Computed properties of MoW3Pt4 (Fmm2)

MoW3Pt4 was modelled from MoPt (Pmma) by replacing 75% of the Mo by W in an ordered pattern.

The geometry is from r2SCAN (VASP, 450 eV cutoff) under symmetry constraints. Single-point runs followed with RPA@r2SCAN (VASP). Values from PBEsol (Quantum ESPRESSO) follow a separate relaxation.

Computing times, on virtual CPUs of a shared AMD EPYC server
Method | k-points | One run
r2SCAN (VASP) | 9×9×9 | not given
PBEsol (Quantum ESPRESSO) | 9×9×9 | 4.4 min on 16 CPUs
RPA@r2SCAN (VASP) | n/a | not given
One run is the wall time to compute the 8-atom cell from scratch, at fixed geometry with those k-points, plus any analysis of its bands, orbitals and charges, which differs between methods. The RPA's time for a cell covers about twenty starts of its program, on the primitive cell and several k-meshes, which count as one run.

The RPA's numerical error is about 5 meV per atom in a crystal with a clear gap and 15 in one without, or at times three times that, so it doesn't resolve smaller differences. The density of states is a broadened average over interpolated bands, and can be 20% or more from the value at the Fermi level itself.

The crystal is orthorhombic (Fmm2). Its primitive cell in JSON:
{"lattice_angstrom": [[-4.4889, 2.7398, 0.0], [4.4889, 2.7398, 0.0], [0.0, -2.7398, -4.9679]], "species": ["Mo", "W", "W", "W", "Pt", "Pt", "Pt", "Pt"], "fractional": [[0.5441, 0.2941, 0.8382], [0.0429, 0.7929, 0.8358], [0.4554, 0.7069, 0.1623], [0.9569, 0.2054, 0.1623], [0.5439, 0.2939, 0.3375], [0.0437, 0.7937, 0.3375], [0.9566, 0.2066, 0.6631], [0.4566, 0.7066, 0.6631]]}

At 0 K, the machine-learned potential PET-OMAD-S finds no imaginary vibration in a supercell of 64 atoms. In RPA@r2SCAN (VASP), at the r2SCAN geometry, this crystal's energy of mixing from MoPt and WPt in the Pmma structure is 0.9 meV/atom. Between two structures, the frozen 4f shell of W can add up to 5 meV per atom for each 1% by which their volumes differ.

Formation energy (eV/atom): r2SCAN gives −0.268, PBEsol gives −0.298, RPA@r2SCAN gives −0.295
Volume per atom (Å³): r2SCAN gives 15.27, PBEsol gives 15.00
Density of states within 0.4 eV of E_F (states/eV per atom): r2SCAN gives 0.57, PBEsol gives 0.63

It has no band gap in r2SCAN, and the states at the Fermi level are mainly Pt d and W d. VdW-DF2 in the program VASP disagrees on the volume per atom, giving 16.76 Å³. The force field EAM disagrees on the volume per atom, giving 16.56 Å³.